Orthorhombic VGeO4 from first principles

This crystal was modelled from CrGeO4 (I41md) by replacing Cr by V, then rearranging the V and Ge atoms into a pattern of space group Pmmn.

Method
Structure relaxed by r2SCAN in our DFT code. Also run on that structure: the hybrid HSE06 (our DFT code) and LDA+U (VASP; U = 3.1 eV on V d). Relaxed separately: PBEsol (our DFT code).

Computing times, on virtual CPUs of a shared AMD EPYC server
Method | k-points | One run
r2SCAN (our DFT code) | 5×5×5 | 1.8 min on 2 CPUs
r2SCAN (VASP) | 5×5×5 | not given
PBEsol (our DFT code) | 5×5×5 | 1.9 min on 1 CPU
LDA+U (VASP) | 5×5×5 | not given
r2SCAN (our DFT code, second run) | 5×5×5 | 64 s on 2 CPUs
HSE06 (our DFT code) | 5×5×5 | 1.7 min on 16 CPUs
HSEsol (VASP) | 3×3×3 | not given
One run is the wall time to compute the 24-atom cell from scratch, at fixed geometry with those k-points, plus any analysis of its bands, orbitals and charges, which differs between methods.

Bulk VGeO4 (Pmmn order) was computed with parallel spins. At its relaxed geometry under PBEsol, the lower of two antiparallel starts ends within 15 meV per magnetic atom, so the true order is left open.

Structure
Orthorhombic, Pmmn (No. 59, origin choice 1), with a = 6.237 Å, b = 6.246 Å, c = 5.884 Å
O 4f (0.304, 0, 0.505), 4f (0.304, 0, 0.991), 4e (0, 0.194, 0.256), 4e (0, 0.198, 0.746)
V 2b (1/2, 0, 0.252), 2a (0, 0, 0.005)
Ge 2a (0, 0, 0.504), 2b (0, 1/2, 0.253)

V has 6 O at 1.88 to 1.97 Å; Ge has 6 O at 1.88 to 1.91 Å.

Properties
Band gap (eV): r2SCAN gives 0.76, HSE06 gives 2.71, PBEsol gives 0.00, LDA+U gives 1.44
Formation energy (eV/atom): r2SCAN gives −2.216, PBEsol gives −2.052
Spin moment per atom (μB): r2SCAN gives 0.17, HSE06 gives 0.17, PBEsol gives 0.17, LDA+U gives 0.17
Volume per atom (Å³): r2SCAN gives 9.55, PBEsol gives 9.59
Bulk modulus (GPa): PBEsol gives 238
Harmonic-mean hole mass (m_e): r2SCAN gives 3.86, HSE06 gives 1.45

In r2SCAN the valence edge is mainly V d; the conduction edge is mainly V d. PBEsol+DMFT in the program w2dynamics has no result, as its Monte Carlo chains stayed in different states.

Stability
At 0 K, PBEsol finds no imaginary vibration at the zone centre.